Zn7S5Se2 (C2/m)

Zn7S5Se2 was modelled from Pb7S5Se2 (C2/m; itself made from PbS by substitution) by replacing Pb by Cd, then replacing Cd by Zn.

Our DFT code relaxed the cell in PBEsol, with our DFT code's soft PAW datasets, plane waves to 420 eV, Gaussian smearing of 0.1 eV. That geometry also served for mBEEF (VASP). A copy was also relaxed with the machine-learned potential MACE-MPA-0.

Computing times, on virtual CPUs of a shared AMD EPYC server
Method | k-points | One run
PBEsol (our DFT code) | 8×8×4 | 1.9 min on 1 CPU
mBEEF (VASP) | 8×8×4 | not given
r2SCAN (GPAW) | 8×8×4 | not given
HSE06 (our DFT code) | 8×8×4 | 70 s on 12 CPUs
MACE-MPA-0 | n/a | under 1 s on 1 CPU
One run is the wall time to compute the 14-atom cell from scratch, at fixed geometry with those k-points, plus any analysis of its bands, orbitals and charges, which differs between methods.

A machine-learned potential finds that this structure, once disturbed, distorts and gains at least 165 meV per atom. The formation energy's elemental references include the S8 molecule. mBEEF is a meta-GGA that was fitted to molecules, solids and adsorption together. The density of states is a broadened average over interpolated bands, and can be 20% or more from the value at the Fermi level itself.

Method | Formation energy (eV/atom) | Volume per atom (Å³) | Density of states within 0.4 eV of E_F (states/eV per atom) | Highest phonon at Γ (cm⁻¹)
PBEsol | −0.512 | 16.59 | 0.21 | 273
MACE-MPA-0 | −0.473 | 17.37 | n/a | 252
mBEEF | n/a | n/a | 0.09 | n/a

It has no band gap in PBEsol, and the states at the Fermi level are mainly S p and Se p.

At 0 K, PBEsol finds it unstable, with imaginary vibration at the zone centre (down to 86i cm⁻¹).

The crystal is monoclinic (C2/m). Its primitive cell in extended XYZ format, in Å:
14
Lattice="-3.5903 0 0 1.7952 7.8602 0.0094 0 -3.3182 -8.2326" pbc="T T T"
S -1.795 0 0
S -1.795 1.637 -7.054
S 0 3.647 -4.786
S -1.795 0.895 -3.437
S 0 2.904 -1.169
Se 0 -1.197 -5.872
Se -1.795 5.739 -2.351
Zn -1.795 -0.819 -7.817
Zn -1.795 4.045 -6.501
Zn 0 1.267 -5.192
Zn -1.795 -1.659 -4.116
Zn -1.795 3.275 -3.032
Zn 0 0.497 -1.722
Zn 0 5.361 -0.406